Crystal record: CuC2N2Te2 (C2/m)

This crystal was modelled from CuC2N2S2 (P-1) by replacing S by Te.

Method
We optimised the atoms and lattice with plane-wave PBE+D3(BJ) in VASP, keeping the symmetry.

Computing times, on virtual CPUs of a shared server
Method | k-points | One run
PBE+D3(BJ) (VASP) | 11×8×7 | 4.8 min on 4 CPUs
r2SCAN+rVV10 (VASP) | 11×8×7 | 11 min on 12 CPUs
One run is the wall time to compute the 7-atom cell from scratch, at fixed geometry with those k-points, plus any analysis of its bands, orbitals and charges, which differs between methods.

The cell's proportions changed by 46% as it relaxed. A machine-learned potential finds that this structure, once disturbed, distorts and gains at least 9 meV per atom. The density of states is a broadened average over interpolated bands, and can be 20% or more from the value at the Fermi level itself. The formation energy's elemental references include diamond-cubic C.

Structure
The crystal is monoclinic (C2/m). Its primitive cell in extended XYZ format, in Å:
7
Lattice="-3.3784 -0.0915 0.1474 1.8708 -5.6572 0.5503 0.3007 0.5329 7.2248" pbc="T T T"
C 0.322 -2.228 5.999
C -1.529 -2.988 1.924
N -1.519 -4.076 1.483
N 0.312 -1.14 6.44
Te 0.348 -4.165 5.392
Te -1.555 -1.051 2.53
Cu 0 0 0

Properties
Property | PBE+D3(BJ)
Formation energy (eV/atom) | 0.479
Volume per atom (Å³) | 20.10
Density of states at E_F (states/eV per atom) | 0.11

It has no band gap in PBE+D3(BJ), and the states at the Fermi level are mainly Te p.

Stability
At 0 K, local-orbital LDA in the program CP2K finds it unstable, with imaginary vibration at the zone centre (down to 87i cm⁻¹). In PBE+D3(BJ) it is unstable against its elements.